SrAu4Ag (F-43m)

SrAu4Ag was derived from SrPd4Ag (F-43m) by replacing Pd by Au.

r2SCAN: meta-GGA DFT (our DFT code), gave the structure
PBEsol: plane-wave DFT (our DFT code), relaxed for itself

Computing times, on virtual CPUs of a shared AMD EPYC server
Method | k-points | One run
r2SCAN (our DFT code) | 9×9×9 | 64 s on 1 CPU
PBEsol (our DFT code) | 9×9×9 | 35 s on 1 CPU
revTPSS (VASP) | 9×9×9 | not given
rMGGAC (VASP) | 9×9×9 | not given
HSE06 (our DFT code) | 7×7×7 | 58 s on 6 CPUs
One run is the wall time to compute the 6-atom cell from scratch, at fixed geometry with those k-points, plus any analysis of its bands, orbitals and charges, which differs between methods.

The plasma energy is the unscreened one, from the bands' slopes on the Fermi surface, which was sampled on a fine grid of its own, and not on the k-mesh. It is not the plasmon's energy, which is shifted by transitions between bands. Among metals that have been measured, Drude fits to optical data mostly come within 10% of such values for simple and noble metals. They are up to about 40% lower for transition metals and their compounds, and lower still for strongly correlated ones. Spin-orbit coupling can matter with Au: in tests on metals with 5d elements, it lowered the plasma energy by 5% typically and 17% at most. The resistivity is only the part that phonons cause in a perfect, ordered crystal, by the Boltzmann equation with harmonic phonons and no thermal expansion. In tests, half of 74 compounds measured 1.1 to 2 times r2SCAN's value, or 1.2 to 2.1 times PBEsol's, in part from their defects. A quarter measured more, carbides often several times as much, and a few about a third less than was computed. Spin-orbit coupling is left out, and can matter with Au: in tests with Ta, W, Re, Ir and Pt, leaving it out put the resistivity 4 to 36% low.

The crystal is cubic, F-43m (No. 216), with a = 7.908 Å. Its sites are Sr 4a (0, 0, 0); Au 16e (0.124, 0.124, 0.624); Ag 4c (1/4, 1/4, 1/4).

Property | r2SCAN | PBEsol
Formation energy (eV/atom) | −0.439 | −0.395
Volume per atom (Å³) | 20.61 | 19.95
Resistivity from phonons at 300 K (mean over directions), in μΩ cm | 24.0 | 20.1
Drude plasma energy (mean over directions), in eV | 4.67 | 4.48

It has no band gap in r2SCAN. It has none in HSE06 either. BLYP in the program Quantum ESPRESSO disagrees on the volume per atom, giving 22.84 Å³.

At 0 K, r2SCAN finds no imaginary vibration in a supercell of 48 atoms.